Relaxed structures: CdHgZnS3

In CdHgZnS3, one Zn atom in 4 was replaced by Li or Ga. All runs used one cell of 24 atoms, in which the atoms and the lattice relaxed.

CdHgZnS3 (P1), relaxed in LDA (SIESTA):
24
Lattice="-2.3544 -3.9384 5.9315 2.35 -3.9348 -5.9308 9.6442 1.9734 0.3321" pbc="T T T"
S 8.415 -2.667 -5.133
Cd 3.032 -4.768 -3.39
S 4.724 -2.658 -3.388
S 10.815 -1.184 -2.632
S 7.266 -4.626 -2.21
Cd 8.963 -2.806 -2.212
S 7.268 -0.69 -2.21
Zn 5.428 -3.436 -1.312
S 3.578 -4.64 -0.466
S 3.58 -0.703 -0.466
Hg 1.853 -6.847 -0.373
Hg 1.855 -2.91 -0.373
S -0.004 -5.257 0.001
S -0.002 -1.32 0.001
Hg 7.785 -4.876 0.706
Hg 7.787 -0.94 0.706
S 6.062 -2.669 0.798
Zn 4.21 -5.405 1.647
Zn 4.212 -1.468 1.646
Cd 0.68 -4.769 2.541
S 2.371 -2.66 2.543
S 8.463 -1.186 3.299
Cd 6.611 -2.808 3.72
Zn 3.076 -3.437 4.619

Li substituting for Zn in CdHgZnS3 (P1), 1 in 4, relaxed in rev-vdW-DF2 (VASP):
24
Lattice="-2.4262 -4.0894 6.1299 2.3933 -4.088 -6.1416 9.856 2.0841 0.3366" pbc="T T T"
S 8.611 -2.666 -5.383
S 4.79 -2.694 -3.475
Cd 3.205 -4.879 -3.42
S 10.972 -1.354 -2.78
Cd 9.062 -2.916 -2.39
S 7.372 -4.758 -2.336
S 7.457 -0.671 -2.161
Zn 5.521 -3.491 -1.393
S 3.622 -4.731 -0.587
Hg 1.911 -7.082 -0.373
Hg 1.897 -3.023 -0.438
S 3.691 -0.619 -0.414
S 0.048 -1.487 0.077
S 9.824 -3.496 0.285
Hg 7.962 -5.079 0.687
Hg 7.887 -0.911 0.726
S 6.144 -2.714 0.768
Li 4.247 -5.465 1.711
Zn 4.273 -1.518 1.717
Cd 0.678 -4.959 2.584
S 2.434 -2.758 2.66
S 8.59 -1.358 3.365
Cd 6.768 -2.982 3.893
Zn 3.162 -3.513 4.771

Li substituting for Zn in CdHgZnS3 (P1), 1 in 4, relaxed in LDA (SIESTA):
24
Lattice="-2.4122 -3.912 5.8879 2.39 -3.9137 -5.8971 9.7239 1.9822 0.2857" pbc="T T T"
S 8.522 -2.61 -5.122
S 4.761 -2.613 -3.403
Cd 3.146 -4.682 -3.295
S 10.856 -1.117 -2.712
Cd 9.021 -2.802 -2.405
S 7.305 -4.605 -2.232
S 7.392 -0.703 -1.957
Zn 5.458 -3.41 -1.333
S 3.556 -4.637 -0.651
S 3.612 -0.701 -0.51
Hg 1.858 -2.911 -0.4
Hg 1.874 -6.793 -0.29
S 0.081 -1.273 0.079
S 9.702 -3.221 0.219
Hg 7.884 -4.863 0.567
Hg 7.811 -0.881 0.666
S 6.069 -2.703 0.811
Li 4.215 -5.167 1.643
Zn 4.209 -1.499 1.6
Cd 0.609 -4.769 2.513
S 2.391 -2.712 2.473
S 8.474 -1.15 3.199
Cd 6.664 -2.818 3.671
Zn 3.066 -3.416 4.576

Ga substituting for Zn in CdHgZnS3 (P1), 1 in 4, relaxed in rev-vdW-DF2 (VASP):
24
Lattice="-2.3624 -4.0845 6.0479 2.3533 -4.0922 -6.0563 9.9756 2.0558 0.4566" pbc="T T T"
S 8.531 -2.748 -5.132
Cd 2.954 -5.172 -3.456
S 4.938 -2.718 -3.397
S 1.253 -3.378 -3.025
S 7.459 -0.64 -2.252
S 7.522 -4.741 -2.226
Cd 9.269 -2.901 -2.138
Zn 5.676 -3.548 -1.265
S 3.665 -0.681 -0.456
Hg 1.867 -7.152 -0.367
S 3.804 -4.738 -0.351
Hg 1.771 -3.156 -0.305
S 0.081 -5.454 0.006
S 9.877 0.692 0.387
Hg 8.119 -5.117 0.79
Hg 8.081 -0.984 0.8
S 6.275 -2.662 0.858
Ga 4.372 -5.577 1.742
Zn 4.367 -1.428 1.707
S 2.531 -2.677 2.649
Cd 0.696 -5.097 2.69
S -1.131 -3.382 2.993
Cd 6.848 -2.863 3.833
Zn 3.151 -3.476 4.78

Ga substituting for Zn in CdHgZnS3 (P1), 1 in 4, relaxed in r2SCAN+rVV10 (VASP):
24
Lattice="-2.3519 -4.0668 5.9841 2.3384 -4.0707 -5.9916 9.9484 2.0512 0.4614" pbc="T T T"
S 8.503 -2.715 -5.073
Cd 2.932 -5.156 -3.415
S 4.927 -2.697 -3.35
S 1.256 -3.347 -2.991
S 7.495 -4.707 -2.196
S 7.439 -0.627 -2.238
Cd 9.242 -2.874 -2.118
Zn 5.653 -3.549 -1.238
S 3.655 -0.665 -0.447
Hg 1.85 -7.123 -0.35
S 3.787 -4.704 -0.335
Hg 1.756 -3.153 -0.277
S 0.076 -5.431 0.007
S 9.853 0.69 0.378
Hg 8.102 -5.093 0.78
Hg 8.067 -0.975 0.783
S 6.261 -2.628 0.853
Ga 4.352 -5.561 1.728
Zn 4.353 -1.433 1.698
S 2.532 -2.655 2.632
Cd 0.663 -5.101 2.693
S -1.124 -3.342 2.957
Cd 6.826 -2.827 3.777
Zn 3.155 -3.485 4.735

Ga substituting for Zn in CdHgZnS3 (P1), 1 in 4, relaxed in LDA (SIESTA):
24
Lattice="-2.3313 -3.8484 5.8859 2.3271 -3.8777 -5.9071 9.7122 1.9376 0.3932" pbc="T T T"
S 8.362 -2.664 -4.975
S 4.845 -2.618 -3.44
Cd 3.004 -4.751 -3.341
S 10.867 -1.054 -2.581
Cd 9.086 -2.847 -2.24
S 7.292 -4.607 -2.108
S 7.281 -0.764 -1.919
Zn 5.49 -3.301 -1.289
S 3.617 -4.616 -0.672
S 3.604 -0.727 -0.526
Hg 1.829 -2.888 -0.366
Hg 1.805 -6.777 -0.34
S 0.012 -5.065 -0.038
S 0.002 -1.189 0.038
Hg 7.89 -4.841 0.697
Hg 7.831 -1 0.755
S 5.979 -2.765 0.946
Ga 4.303 -4.968 1.649
Zn 4.243 -1.304 1.651
S 2.467 -2.685 2.446
Cd 0.679 -4.743 2.544
S 8.536 -1.098 3.297
Cd 6.714 -2.817 3.744
Zn 3.085 -3.249 4.625
